Ag2In2AsBr (Pmn21)

Ag2In2AsBr was derived from Ag2Tl2AsBr (Pmn21; itself made from AgTlTe by substitution) by replacing Tl by In.

How was it computed?
Structure relaxed by PBEsol in our DFT code. Relaxed separately: the machine-learned potential PET-OMAD-S.

Computing times, on virtual CPUs of a shared Intel Xeon (Granite Rapids) server
Method | k-points | One run
PBEsol (our DFT code) | 6×3×4 | 3.2 min on 1 CPU
r2SCAN (VASP) | 6×3×4 | not given
HSE06 (our DFT code) | 3×2×2 | 6.1 min on 2 CPUs
PET-OMAD-S | n/a | under 1 s on 1 CPU
One run is the wall time to compute the 12-atom cell from scratch, at fixed geometry with those k-points, plus any analysis of its bands, orbitals and charges, which differs between methods.

The formation energy's elemental references include the Br2 molecule.

What does the calculation predict?
Method | Formation energy (eV/atom) | Volume per atom (Å³) | Highest TO phonon at Γ (cm⁻¹)
PBEsol | −0.103 | 24.58 | 184
PET-OMAD-S | −0.096 | 24.64 | 186

It has no band gap in PBEsol.

What is known of its stability?
At 0 K, PBEsol finds a vibration that is very soft or unstable.

Where are the atoms?
data_Ag2In2AsBr
_symmetry_space_group_name_H-M 'Pmn21'
_symmetry_Int_Tables_number 31
_cell_length_a 4.382
_cell_length_b 9.454
_cell_length_c 7.121
_cell_angle_alpha 90
_cell_angle_beta 90
_cell_angle_gamma 90
loop_
_atom_site_label
_atom_site_fract_x
_atom_site_fract_y
_atom_site_fract_z
As1 0 0.9081 0.5769
Br1 0 0.4657 0.903
Ag1 0 0.6361 0.6004
Ag2 0 0.0351 0.8982
In1 0 0.8078 0.1857
In2 0 0.219 0.3359